Relaxed structures: CoAg2Cu

Biaxial strain was applied to CoAg2Cu in the (0001) plane. Positive strain is tensile. The atoms and the rest of the lattice relaxed, so that the only stress is the imposed one.

CoAg2Cu (P-6m2), -0.5% biaxial strain in the (0001) plane, spin-polarized, relaxed in PBE (GPAW):
{"group": "P-6m2", "cell": {"a": 2.745, "c": 9.031}, "sites": [["Ag", "2i", "2/3", "1/3", 0.2501], ["Co", "1a", 0, 0, 0], ["Cu", "1d", "1/3", "2/3", 0.5]]}

CoAg2Cu (P-6m2), +0.5% biaxial strain in the (0001) plane, spin-polarized, relaxed in PBE (GPAW):
{"group": "P-6m2", "cell": {"a": 2.772, "c": 8.958}, "sites": [["Ag", "2i", "2/3", "1/3", 0.2502], ["Co", "1a", 0, 0, 0], ["Cu", "1d", "1/3", "2/3", 0.5]]}

CoAg2Cu (P-6m2), +1% biaxial strain in the (0001) plane, spin-polarized, relaxed in PBE (GPAW):
{"group": "P-6m2", "cell": {"a": 2.786, "c": 8.922}, "sites": [["Ag", "2i", "2/3", "1/3", 0.2502], ["Co", "1a", 0, 0, 0], ["Cu", "1d", "1/3", "2/3", 0.5]]}

CoAg2Cu (P-6m2), +1% biaxial strain in the (0001) plane, other dimensions held, spin-polarized, relaxed in PBE (GPAW):
{"group": "P-6m2", "cell": {"a": 2.786, "c": 8.994}, "sites": [["Ag", "2i", "2/3", "1/3", 0.2501], ["Co", "1a", 0, 0, 0], ["Cu", "1d", "1/3", "2/3", 0.5]]}
